Crystal record: Re2As3P5 (P1)

Re2As3P5 was modelled from MnP4 (P-1) by replacing 37.5% of the P by As in an ordered pattern, then replacing Mn by Re.

Our DFT code relaxed the cell in r2SCAN, with our DFT code's soft PAW datasets, plane waves to 500 eV, Gaussian smearing of 0.02 eV. A copy was also relaxed with the hybrid HSE06 (our DFT code) and PBEsol (our DFT code).

Computing times, on virtual CPUs of a shared AMD EPYC server
Method | k-points | One run
r2SCAN (our DFT code) | 6×5×6 | 2.8 min on 1 CPU
r2SCAN (VASP) | 6×5×6 | not given
PBEsol (our DFT code) | 6×5×6 | 2.2 min on 1 CPU
mBJ (VASP) | 6×5×6 | not given
HSE06 (our DFT code) | 3×3×3 | 2.2 min on 1 CPU
HISS (our DFT code) | 3×3×3 | 2.4 min on 1 CPU
One run is the wall time to compute the 10-atom cell from scratch, at fixed geometry with those k-points, plus any analysis of its bands, orbitals and charges, which differs between methods. Semilocal runs correct the energies, forces and stresses of HSE06 (our DFT code) and HISS (our DFT code) for a coarse k-mesh, and a single run's time leaves them out.

Spin-orbit coupling is left out of the properties listed below, though the crystal holds Re. The formation energy's elemental references include orthorhombic P. The HSE06 k-mesh is coarse, which can put its gap about 0.05 eV off.

The crystal is triclinic (P1). Its primitive cell in fractional coordinates:
a, b, c = 5.374, 6.181, 6.2 Å; α, β, γ = 107.54°, 115.43°, 93.93°
As 0.0514 0.1953 0.514
As 0.2641 0.8265 0.1271
As 0.7375 0.1748 0.8712
P 0.9421 0.7959 0.483
P 0.3006 0.652 0.427
P 0.6878 0.3519 0.5731
P 0.396 0.3145 0.9557
P 0.6177 0.6883 0.0568
Re 0.2188 0.2316 0.212
Re 0.7841 0.7692 0.7802

Property | r2SCAN | HSE06 | PBEsol
Band gap (eV) | 0.13 | 0.51 | 0.00
Formation energy (eV/atom) | −0.208 | −0.253 | −0.189
Volume per atom (Å³) | 17.26 | 17.00 | 17.01
Bulk modulus (GPa) | n/a | n/a | 147
Harmonic-mean electron mass (m_e) | n/a | 0.252 | n/a
Harmonic-mean hole mass (m_e) | n/a | 0.36 | n/a

The r2SCAN gap is so narrow that the bands may be crossed or inverted. GAM in the program VASP disagrees on the formation energy, giving 0.095 eV/atom.

At 0 K, r2SCAN finds no imaginary vibration at the zone centre.